Relaxed structures from a DFT study of interstitial Na in AlF3 (R-3c)

They can include metastable forms and reference structures, such as a clean host or a free molecule. Learned potentials proposed many of the starting structures, and made any amorphous part.

A periodic cell (Al16F48Na, charge +1), relaxed in r2SCAN:
65
Lattice="-4.884 -8.4593 0 -9.768 0 0 -4.884 -2.8198 -8.323" pbc="T T T"
Al -19.526 -11.275 -8.316
Al -14.661 -11.272 -8.315
Al -7.328 -7.06 -8.315
Al -12.21 -7.05 -8.318
F -14.203 -9.87 -7.29
F -9.322 -9.869 -7.293
F -16.097 -8.142 -7.294
F -11.19 -8.124 -7.326
F -13.652 -7.395 -7.327
F -8.771 -7.367 -7.292
F -6.907 -5.654 -7.256
F -11.79 -5.628 -7.327
F -13.656 -3.912 -7.293
F -8.77 -3.885 -7.26
F -6.305 -3.156 -7.261
F -11.212 -3.137 -7.293
Al -14.66 -8.464 -6.272
Al -9.759 -8.464 -6.27
Al -12.212 -4.219 -6.271
Al -7.328 -4.228 -6.27
F -15.65 -9.538 -5.218
F -10.785 -9.523 -5.241
F -13.223 -8.774 -5.225
F -8.333 -8.782 -5.218
F -10.209 -7.063 -5.226
F -15.065 -7.046 -5.242
F -13.203 -5.307 -5.227
F -10.783 -4.579 -5.239
F -12.646 -2.823 -5.221
F -8.335 -5.256 -5.135
F -5.938 -4.588 -5.133
F -7.714 -2.842 -5.14
Al -17.094 -9.869 -4.205
Al -12.206 -9.792 -4.188
Al -14.59 -5.681 -4.188
Al -9.836 -5.675 -4.188
Na -7.325 -4.228 -3.151
F -6.893 -8.484 -3.134
F -11.775 -8.435 -3.126
F -13.627 -6.734 -3.128
F -8.741 -6.681 -3.132
F -6.27 -6.064 -3.132
F -11.228 -5.98 -3.127
F -9.441 -4.231 -3.13
F -4.501 -4.231 -3.13
F -11.223 -2.479 -3.138
F -6.268 -2.399 -3.133
F -8.739 -1.783 -3.134
F -3.859 -1.729 -3.137
Al -7.324 -7.125 -2.074
Al -12.21 -7.048 -2.058
Al -9.833 -2.786 -2.075
Al -4.821 -2.778 -2.074
F -7.714 -5.617 -1.123
F -5.933 -3.872 -1.125
F -8.332 -3.201 -1.125
F -13.216 -8.135 -1.044
F -8.339 -8.143 -1.036
F -10.766 -7.374 -1.042
F -5.901 -7.399 -1.024
F -12.649 -5.633 -1.046
F -10.784 -3.877 -1.022
F -3.433 -3.148 -1.035
F -10.206 -1.396 -1.039
F -5.297 -1.41 -1.025

A periodic cell (Al16F48Na, charge -1), relaxed in r2SCAN:
65
Lattice="-4.884 -8.4593 0 -9.768 0 0 -4.884 -2.8198 -8.323" pbc="T T T"
Al -14.655 -11.269 -8.31
Al -17.088 -7.057 -8.309
Al -12.221 -7.055 -8.31
Al -4.887 -2.82 -8.313
F -14.187 -9.873 -7.261
F -16.113 -8.162 -7.259
F -11.217 -8.143 -7.278
F -13.666 -7.344 -7.259
F -8.778 -7.326 -7.268
F -11.73 -5.656 -7.271
F -6.883 -5.642 -7.282
F -8.809 -3.937 -7.271
F -11.212 -3.137 -7.276
F -9.342 -9.889 -7.183
F -13.662 -3.886 -7.182
F -6.31 -3.15 -7.189
Al -14.654 -8.46 -6.242
Al -9.772 -8.378 -6.228
Al -12.139 -4.271 -6.228
Al -7.402 -4.275 -6.231
F -15.607 -9.559 -5.167
F -10.823 -9.456 -5.168
F -8.328 -8.783 -5.17
F -13.221 -8.741 -5.176
F -15.129 -7.083 -5.173
F -10.249 -7.02 -5.168
F -8.343 -5.366 -5.172
F -13.213 -5.316 -5.169
F -5.944 -4.651 -5.176
F -10.726 -4.539 -5.168
F -12.54 -2.819 -5.171
F -7.766 -2.823 -5.169
Na -4.882 -2.827 -5.172
Al -17.023 -9.828 -4.109
Al -12.283 -9.829 -4.112
Al -14.659 -5.725 -4.113
Al -9.772 -5.642 -4.099
F -4.466 -4.209 -3.165
F -6.313 -2.492 -3.151
F -3.893 -1.752 -3.154
F -11.769 -8.457 -3.066
F -6.844 -8.446 -3.065
F -13.665 -6.768 -3.068
F -8.786 -6.756 -3.079
F -6.34 -5.96 -3.07
F -11.233 -5.938 -3.083
F -9.3 -4.23 -3.08
F -11.215 -2.507 -3.063
F -8.81 -1.707 -3.078
Al -12.205 -7.045 -2.032
Al -7.339 -7.045 -2.031
Al -9.771 -2.832 -2.032
Al -4.888 -2.82 -2.031
F -13.192 -8.151 -0.982
F -8.311 -8.166 -1.006
F -10.75 -7.338 -1.012
F -5.888 -7.348 -0.98
F -12.687 -5.643 -1.006
F -7.814 -5.639 -1.01
F -10.749 -3.946 -1.008
F -5.887 -3.929 -1.036
F -8.313 -3.113 -1.008
F -3.425 -3.137 -1.043
F -10.23 -1.423 -0.982
F -5.346 -1.397 -1.039

A periodic cell (Al38F114Na, charge +1), relaxed in r2SCAN:
153
Lattice="0 0 -12.4844 7.326 9.8692 4.1615 12.21 -1.4099 -4.1615" pbc="T T T"
F 12.621 -0.032 -15.605
Al 12.216 1.331 -14.547
F 11.836 2.839 -13.585
F 6.309 0.329 -13.513
F 11.187 0.333 -13.52
F 8.754 1.071 -13.523
F 13.639 1.055 -13.513
F 16.096 5.292 -13.521
Al 4.875 -0.002 -12.475
Al 9.751 -0.006 -12.476
Al 12.209 4.23 -12.452
F 13.234 3.164 -11.464
F 10.775 3.875 -11.464
F 12.62 5.649 -11.464
F 18.093 8.118 -11.46
F 10.773 -1.069 -11.443
F 3.436 -0.335 -11.446
F 8.325 -0.328 -11.443
F 5.311 1.402 -11.431
F 10.189 1.409 -11.447
F 3.48 3.151 -11.443
F 8.333 3.158 -11.437
F 5.891 3.889 -11.432
F 15.662 3.89 -11.448
F 15.657 7.387 -11.445
Al 4.902 2.807 -10.383
Al 9.761 2.811 -10.397
Al 14.662 2.819 -10.398
Al 12.205 7.059 -10.398
Al 17.089 7.052 -10.412
F 2.015 0.001 -9.365
F 6.903 -0.003 -9.357
F 11.786 -0.004 -9.366
F 3.878 1.746 -9.352
F 8.761 1.741 -9.357
F 13.638 1.761 -9.362
F 6.327 2.48 -9.351
F 11.203 2.481 -9.363
F 4.462 4.226 -9.361
F 9.357 4.228 -9.363
F 14.228 4.232 -9.365
F 6.319 5.973 -9.364
F 11.199 5.976 -9.364
F 16.088 5.979 -9.366
F 8.755 6.714 -9.365
F 13.634 6.701 -9.363
F 11.778 8.46 -9.358
F 16.665 8.46 -9.364
Al 2.451 1.401 -8.309
Al 7.331 1.403 -8.313
Al 12.209 1.4 -8.329
Al 4.897 5.628 -8.314
Al 9.759 5.645 -8.329
Al 14.661 5.644 -8.33
F 3.453 0.337 -7.271
F 8.34 0.324 -7.284
F 13.225 0.339 -7.288
F 1.011 1.075 -7.283
F 5.897 1.079 -7.27
F 10.779 1.069 -7.282
F 2.865 2.818 -7.276
F 7.755 2.813 -7.275
F 12.622 2.81 -7.261
F 5.89 4.553 -7.282
F 10.775 4.582 -7.262
F 15.663 4.572 -7.282
F 8.332 5.295 -7.288
F 13.233 5.296 -7.263
F 5.308 7.043 -7.281
F 10.188 7.048 -7.282
F 15.071 7.055 -7.288
F 8.32 8.784 -7.298
F 13.211 8.796 -7.275
Al 0.005 0.003 -6.25
Al 9.773 -0.022 -6.258
Al 12.21 4.23 -6.276
Al 9.746 8.466 -6.258
Al 4.885 0.023 -6.222
Al 7.317 4.229 -6.248
Al 14.656 8.467 -6.249
F 6.317 -0.333 -5.192
F 11.199 -0.34 -5.207
F 4.455 1.421 -5.189
F 9.348 1.393 -5.21
F 14.242 1.409 -5.211
F 6.319 3.16 -5.194
F 3.879 3.897 -5.196
F 8.75 3.88 -5.21
F 6.904 5.645 -5.211
F 16.674 5.64 -5.208
F 8.757 7.39 -5.208
F 13.636 7.401 -5.211
F 18.541 7.38 -5.218
F 6.316 8.137 -5.218
F 11.184 8.126 -5.21
F 16.089 8.117 -5.21
F 11.194 3.21 -5.141
F 13.6 3.86 -5.141
F 11.834 5.62 -5.143
Al 4.886 2.828 -4.151
Al 9.697 2.782 -4.179
Al 14.72 2.778 -4.179
Al 7.313 7.069 -4.184
Al 12.213 7.13 -4.18
Al 17.118 7.051 -4.183
F 2.878 0.004 -3.12
F 7.749 0.002 -3.11
F 5.884 1.748 -3.108
F 10.807 1.798 -3.121
F 13.274 2.389 -3.12
F 3.453 2.489 -3.113
F 8.313 2.459 -3.121
F 5.316 4.24 -3.122
F 10.082 4.228 -3.12
Na 12.21 4.232 -3.133
F 15.017 4.231 -3.121
F 8.314 6.003 -3.122
F 13.274 6.074 -3.121
F 5.889 6.73 -3.136
F 10.806 6.659 -3.121
F 15.695 6.717 -3.121
F 7.752 8.469 -3.136
F 12.625 8.489 -3.121
F 17.537 8.454 -3.136
Al 2.446 1.403 -2.087
Al 7.305 1.399 -2.061
Al 4.9 5.655 -2.096
Al 9.695 5.673 -2.062
Al 14.717 5.685 -2.063
F 13.601 4.602 -1.101
F 11.191 5.249 -1.1
F 1.426 0.337 -1.048
F 3.871 1.073 -1.033
F 6.898 2.817 -1.03
F 3.886 4.581 -1.048
F 8.745 4.578 -1.029
F 6.318 5.303 -1.042
F 9.347 7.064 -1.036
F 14.244 7.056 -1.03
F 11.203 8.801 -1.038
F 16.085 8.795 -1.042
F 8.762 9.535 -1.041
Al 7.312 4.225 0.013
Al 9.771 8.476 0.008
Al 14.655 8.472 0.012
F 7.751 5.635 1.04
F 5.9 7.381 1.025
F 10.778 7.39 1.037
F 8.34 8.123 1.041
F 13.221 8.121 1.046
Al 7.326 7.044 2.073
F 6.888 8.451 3.105
Al 7.315 9.848 4.14

A periodic cell (Al16F48Na, charge +1), relaxed in HSE06:
65
Lattice="-4.884 -8.4593 0 -9.768 0 0 -4.884 -2.8198 -8.323" pbc="T T T"
Al -19.526 -11.274 -8.317
Al -14.662 -11.272 -8.316
Al -17.096 -7.06 -8.316
Al -12.21 -7.05 -8.314
F -14.223 -9.87 -7.292
F -9.337 -9.87 -7.293
F -16.09 -8.131 -7.295
F -11.185 -8.112 -7.323
F -13.645 -7.408 -7.325
F -8.763 -7.384 -7.294
F -6.92 -5.651 -7.261
F -11.804 -5.63 -7.323
F -13.646 -3.896 -7.294
F -8.76 -3.874 -7.264
F -11.206 -3.151 -7.294
F -6.301 -3.168 -7.264
Al -14.661 -8.465 -6.27
Al -9.759 -8.464 -6.27
Al -12.212 -4.219 -6.27
Al -7.327 -4.229 -6.273
F -15.658 -9.526 -5.218
F -10.791 -9.508 -5.237
F -13.229 -8.787 -5.224
F -8.34 -8.796 -5.218
F -10.193 -7.061 -5.225
F -15.049 -7.047 -5.24
F -13.209 -5.295 -5.224
F -10.791 -4.591 -5.237
F -12.632 -2.822 -5.22
F -7.702 -2.835 -5.152
F -8.345 -5.25 -5.148
F -5.934 -4.598 -5.147
Al -17.094 -9.869 -4.202
Al -12.207 -9.793 -4.19
Al -14.589 -5.68 -4.189
Al -9.835 -5.674 -4.189
F -6.91 -8.483 -3.132
F -11.792 -8.438 -3.127
F -13.621 -6.718 -3.13
F -8.735 -6.668 -3.131
F -6.261 -6.077 -3.131
F -11.218 -5.994 -3.129
F -9.458 -4.232 -3.128
Na -7.325 -4.229 -3.146
F -4.512 -4.231 -3.13
F -11.217 -2.466 -3.135
F -6.261 -2.382 -3.132
F -8.733 -1.794 -3.133
F -3.853 -1.745 -3.135
Al -7.323 -7.124 -2.073
Al -12.211 -7.049 -2.061
Al -9.835 -2.785 -2.073
Al -4.822 -2.78 -2.073
F -7.702 -5.622 -1.113
F -5.932 -3.858 -1.112
F -8.345 -3.208 -1.114
F -13.222 -8.121 -1.043
F -8.345 -8.128 -1.037
F -10.774 -7.389 -1.044
F -5.907 -7.409 -1.025
F -12.633 -5.634 -1.046
F -10.79 -3.867 -1.024
F -3.441 -3.162 -1.037
F -10.192 -1.396 -1.04
F -5.282 -1.409 -1.027

A periodic cell (Al16F48Na, net moment 1 μB), relaxed in HSE06:
65
Lattice="-4.884 -8.4593 0 -9.768 0 0 -4.884 -2.8198 -8.323" pbc="T T T"
F -6.832 -5.665 -7.369
F -8.818 -3.946 -7.377
F -6.338 -3.078 -7.377
F -14.225 -9.866 -7.262
F -9.336 -9.863 -7.295
F -16.083 -8.134 -7.296
F -11.191 -8.121 -7.334
F -13.648 -7.397 -7.333
F -8.764 -7.39 -7.262
F -11.792 -5.63 -7.335
F -13.642 -3.896 -7.263
F -11.214 -3.153 -7.299
Al -7.329 -4.23 -6.406
Al -12.191 -4.243 -6.251
Al -9.792 -8.472 -6.249
Al -14.651 -8.435 -6.249
F -15.659 -9.495 -5.203
F -10.823 -9.546 -5.242
F -8.367 -8.816 -5.205
F -13.226 -8.61 -5.165
F -10.341 -7.144 -5.169
F -15.068 -7.007 -5.242
F -13.054 -5.39 -5.168
F -10.748 -4.592 -5.242
F -12.602 -2.838 -5.206
F -8.421 -5.6 -5.132
F -5.572 -4.482 -5.118
F -8.003 -2.585 -5.109
Al -17.095 -9.87 -4.195
Al -12.258 -9.742 -4.169
Al -14.519 -5.667 -4.172
Al -9.856 -5.734 -4.175
Na -7.327 -4.231 -3.577
F -6.936 -8.471 -3.137
F -11.745 -8.426 -3.091
F -13.634 -6.765 -3.093
F -11.249 -5.96 -3.096
F -6.274 -6.042 -3.144
F -9.423 -4.231 -3.142
F -11.198 -2.448 -3.133
F -6.288 -2.415 -3.141
F -3.853 -1.772 -3.14
F -8.817 -6.72 -3.019
F -4.412 -4.278 -3.008
F -8.745 -1.676 -3
Al -7.32 -7.096 -2.076
Al -9.814 -2.799 -2.072
Al -4.846 -2.791 -2.075
Al -12.21 -7.049 -2.04
F -5.851 -7.403 -1.095
F -7.692 -5.63 -1.09
F -10.813 -3.919 -1.091
F -5.931 -3.847 -1.09
F -8.356 -3.213 -1.09
F -5.317 -1.364 -1.095
F -13.189 -8.142 -1.016
F -8.32 -8.111 -1.008
F -10.772 -7.346 -1.017
F -12.669 -5.653 -1.02
F -3.467 -3.145 -1.004
F -10.198 -1.43 -1
Al -14.632 -8.457 -0.001
Al -9.782 -8.441 -0.003
Al -12.22 -4.25 -0.001
Al -7.326 -4.23 -0.008

A periodic cell (Al16F48Na, charge +1), relaxed in DD-RSH-CAM:
65
Lattice="-4.884 -8.4593 0 -9.768 0 0 -4.884 -2.8198 -8.323" pbc="T T T"
Al -19.526 -11.274 -8.321
Al -14.662 -11.272 -8.322
Al -17.095 -7.061 -8.321
Al -12.21 -7.049 -8.308
F -14.363 -9.871 -7.29
F -9.479 -9.87 -7.292
F -16.019 -8.007 -7.294
F -11.121 -7.997 -7.312
F -13.576 -7.52 -7.313
F -8.693 -7.505 -7.294
F -11.936 -5.633 -7.311
F -7.051 -5.649 -7.272
F -13.577 -3.775 -7.293
F -8.692 -3.762 -7.275
F -11.135 -3.274 -7.295
F -6.238 -3.284 -7.276
Al -14.662 -8.466 -6.265
Al -9.758 -8.464 -6.265
Al -12.211 -4.218 -6.265
Al -7.327 -4.229 -6.279
F -15.728 -9.406 -5.211
F -10.852 -9.396 -5.224
F -13.298 -8.915 -5.219
F -8.409 -8.916 -5.213
F -10.048 -7.056 -5.221
F -14.923 -7.049 -5.227
F -13.284 -5.172 -5.218
F -8.402 -5.14 -5.156
F -10.855 -4.699 -5.225
F -6 -4.704 -5.157
F -12.492 -2.822 -5.215
F -7.578 -2.84 -5.16
Al -17.094 -9.869 -4.195
Al -12.209 -9.813 -4.188
Al -14.604 -5.668 -4.188
Al -9.818 -5.667 -4.188
F -11.934 -8.452 -3.125
F -7.051 -8.469 -3.135
F -13.563 -6.59 -3.127
F -8.661 -6.542 -3.132
F -11.136 -6.109 -3.128
F -6.233 -6.126 -3.133
F -9.516 -4.231 -3.13
Na -7.326 -4.229 -3.142
F -4.658 -4.231 -3.129
F -11.134 -2.35 -3.137
F -6.232 -2.335 -3.132
F -8.661 -1.919 -3.134
F -3.795 -1.873 -3.138
Al -7.326 -7.105 -2.074
Al -12.21 -7.049 -2.068
Al -9.817 -2.793 -2.075
Al -4.837 -2.791 -2.074
F -12.494 -5.634 -1.052
F -7.577 -5.617 -1.105
F -5.998 -3.752 -1.103
F -8.402 -3.317 -1.104
F -13.292 -8 -1.049
F -8.413 -8.001 -1.042
F -10.844 -7.509 -1.05
F -5.968 -7.521 -1.038
F -10.855 -3.758 -1.036
F -3.516 -3.284 -1.042
F -10.048 -1.4 -1.046
F -5.155 -1.406 -1.04

A periodic cell (Al16F48Na, net moment 1 μB), relaxed in DD-RSH-CAM:
65
Lattice="-4.884 -8.4593 0 -9.768 0 0 -4.884 -2.8198 -8.323" pbc="T T T"
F -6.919 -5.655 -7.42
F -8.769 -3.88 -7.425
F -6.309 -3.161 -7.444
F -9.461 -9.852 -7.318
F -16.013 -8.035 -7.318
F -11.124 -7.999 -7.319
F -13.58 -7.519 -7.322
F -11.935 -5.631 -7.319
F -11.165 -3.264 -7.319
F -14.344 -9.888 -7.23
F -8.689 -7.483 -7.234
F -13.604 -3.784 -7.232
Al -7.328 -4.227 -6.455
Al -9.795 -8.476 -6.241
Al -14.653 -8.432 -6.24
Al -12.189 -4.242 -6.242
F -10.888 -9.47 -5.252
F -14.971 -6.99 -5.251
F -10.78 -4.685 -5.253
F -15.731 -9.379 -5.201
F -8.435 -8.935 -5.202
F -12.47 -2.836 -5.202
F -13.293 -8.684 -5.129
F -10.24 -7.164 -5.132
F -8.46 -5.566 -5.112
F -13.087 -5.293 -5.129
F -5.577 -4.531 -5.091
F -7.971 -2.567 -5.077
Al -17.095 -9.87 -4.189
Al -12.261 -9.747 -4.156
Al -14.521 -5.663 -4.157
Al -9.849 -5.733 -4.164
Na -7.323 -4.228 -3.604
F -6.263 -6.093 -3.166
F -9.469 -4.213 -3.166
F -6.244 -2.38 -3.165
F -7.07 -8.461 -3.141
F -11.82 -8.429 -3.086
F -13.595 -6.696 -3.086
F -11.204 -6.025 -3.087
F -11.119 -2.338 -3.141
F -3.792 -1.892 -3.141
F -8.776 -6.614 -2.991
F -4.524 -4.299 -2.974
F -8.669 -1.761 -2.967
Al -7.32 -7.083 -2.08
Al -9.8 -2.805 -2.077
Al -4.857 -2.798 -2.077
Al -12.207 -7.049 -2.044
F -5.88 -7.498 -1.141
F -7.556 -5.628 -1.08
F -10.88 -3.843 -1.133
F -5.999 -3.729 -1.076
F -8.423 -3.331 -1.079
F -5.215 -1.343 -1.137
F -13.223 -8.066 -1.014
F -8.367 -7.994 -0.994
F -10.819 -7.418 -1.014
F -12.583 -5.66 -1.018
F -3.544 -3.245 -0.99
F -10.07 -1.446 -0.991
Al -14.624 -8.455 -0.016
Al -9.787 -8.437 -0.013
Al -12.222 -4.257 -0.013
Al -7.328 -4.229 0
